Relaxed structures: Zr3O

A uniaxial stress strained Zr3O along [11-20]. Positive strain is tensile. The atoms and the rest of the lattice relaxed, so that the only stress is the imposed one.

Zr3O (R32), relaxed in LDA (Quantum ESPRESSO):
{"group": "R32", "cell": {"a": 5.545, "c": 30.66}, "sites": [["O", "6c", 0, 0, 0.1252], ["O", "6c", 0, 0, 0.2915], ["Zr", "9d", 0, 0.3417, 0], ["Zr", "9e", 0, 0.3397, 0.5], ["Zr", "18f", 0.0013, 0.66, 0.5836]]}

Zr3O (R32), -1% uniaxial strain along [11-20], relaxed in LDA (Quantum ESPRESSO):
{"group": "C2", "cell": {"a": 9.644, "b": 5.489, "c": 10.746, "beta": 107.55}, "sites": [["O", "4c", 0.1238, 0.0002, 0.3755], ["O", "4c", 0.2081, 0.4997, 0.1254], ["Zr", "2a", 0, 0.6619, 0], ["Zr", "2b", 0, 0.1631, 0.5], ["Zr", "4c", 0.0833, 0.8373, 0.7509], ["Zr", "4c", 0.0858, 0.3277, 0.2477], ["Zr", "4c", 0.1704, 0.6714, 0.5013], ["Zr", "4c", 0.171, 0.1719, 0.9986], ["Zr", "4c", 0.2451, 0.8292, 0.2503]]}

Zr3O (R32), -2% uniaxial strain along [11-20], relaxed in LDA (Quantum ESPRESSO):
{"group": "C2", "cell": {"a": 9.69, "b": 5.434, "c": 10.784, "beta": 107.73}, "sites": [["O", "4c", 0.1224, 0.0005, 0.3755], ["O", "4c", 0.2078, 0.4994, 0.1254], ["Zr", "2a", 0, 0.6659, 0], ["Zr", "2b", 0, 0.1662, 0.5], ["Zr", "4c", 0.0835, 0.8337, 0.7509], ["Zr", "4c", 0.0853, 0.3265, 0.2462], ["Zr", "4c", 0.1711, 0.6735, 0.5028], ["Zr", "4c", 0.1712, 0.1732, 0.9969], ["Zr", "4c", 0.2445, 0.8273, 0.2518]]}

Zr3O (R32), -3% uniaxial strain along [11-20], relaxed in LDA (Quantum ESPRESSO):
{"group": "C2", "cell": {"a": 9.744, "b": 5.378, "c": 10.822, "beta": 107.95}, "sites": [["O", "4c", 0.1209, 0.0008, 0.3754], ["O", "4c", 0.2074, 0.499, 0.1254], ["Zr", "2a", 0, 0.6707, 0], ["Zr", "2b", 0, 0.1696, 0.5], ["Zr", "4c", 0.0838, 0.8296, 0.7509], ["Zr", "4c", 0.0847, 0.3247, 0.2444], ["Zr", "4c", 0.1716, 0.175, 0.9951], ["Zr", "4c", 0.172, 0.6761, 0.5045], ["Zr", "4c", 0.2439, 0.8247, 0.2536]]}

Zr3O (R32), -3% uniaxial strain along [11-20], other dimensions held, relaxed in LDA (Quantum ESPRESSO):
{"group": "C2", "cell": {"a": 9.604, "b": 5.378, "c": 10.71, "beta": 107.39}, "sites": [["O", "4c", 0.1223, 0.0005, 0.3755], ["O", "4c", 0.2078, 0.4992, 0.1254], ["Zr", "2a", 0, 0.6673, 0], ["Zr", "2b", 0, 0.1682, 0.5], ["Zr", "4c", 0.0837, 0.8322, 0.7507], ["Zr", "4c", 0.0843, 0.3269, 0.2462], ["Zr", "4c", 0.1704, 0.1725, 0.997], ["Zr", "4c", 0.1708, 0.6732, 0.5031], ["Zr", "4c", 0.2449, 0.8276, 0.2517]]}
